Tetragonal HfZr4C2N3 from first principles

The starting structure is that of ZrN (Fm-3m), with 2/5 of the N replaced by C and 1/5 of the Zr replaced by Hf in one ordered arrangement.

We optimised the atoms and lattice with plane-wave r2SCAN in our DFT code, keeping the symmetry. For comparison we relaxed it with PBEsol (our DFT code) and the machine-learned potential PET-OMAD-S.

Computing times, on virtual CPUs of a shared AMD EPYC server
Method | k-points | One run
r2SCAN (our DFT code) | 10×10×10 | 92 s on 1 CPU
r2SCAN (VASP) | 10×10×10 | not given
PBEsol (our DFT code) | 10×10×10 | 70 s on 1 CPU
r2SCAN+SOC (our DFT code) | 10×10×10 | 2.8 min on 2 CPUs
HSE06 (our DFT code) | 10×10×10 | 88 s on 16 CPUs
PET-OMAD-S | n/a | under 1 s on 1 CPU
One run is the wall time to compute the 10-atom cell from scratch, at fixed geometry with those k-points, plus any analysis of its bands, orbitals and charges, which differs between methods.

The formation energy's elemental references include diamond-cubic C. The density of states is a broadened average over interpolated bands, and can be 20% or more from the value at the Fermi level itself.

The crystal is tetragonal, I4mm (No. 107), with a = 3.267 Å, c = 23.156 Å. Its sites are C 2a (0, 0, 0.7984), 2a (0, 0, 0.4006); N 2a (0, 0, 0.0013), 2a (0, 0, 0.6000), 2a (0, 0, 0.1997); Zr 2a (0, 0, 0.1001), 2a (0, 0, 0.7010), 2a (0, 0, 0.8995), 2a (0, 0, 0.4991); Hf 2a (0, 0, 0.3002).

Formation energy (eV/atom): r2SCAN gives −1.632, PBEsol gives −1.565, PET-OMAD-S gives −1.602
Volume per atom (Å³): r2SCAN gives 12.36, PBEsol gives 12.08, PET-OMAD-S gives 12.07
Bulk modulus (GPa): PBEsol gives 259, PET-OMAD-S gives 233
Density of states at E_F (states/eV per atom): r2SCAN gives 0.25, PBEsol gives 0.26
Shear modulus (GPa): PBEsol gives 182, PET-OMAD-S gives 146
Debye temperature from elasticity (K): PBEsol gives 668, PET-OMAD-S gives 601
Highest phonon at Γ (cm⁻¹): PBEsol gives 590, PET-OMAD-S gives 596

It has no band gap in r2SCAN, and the states at the Fermi level are mainly Zr d. It has none in HSE06 either.

At 0 K, PBEsol finds no imaginary vibration at the zone centre.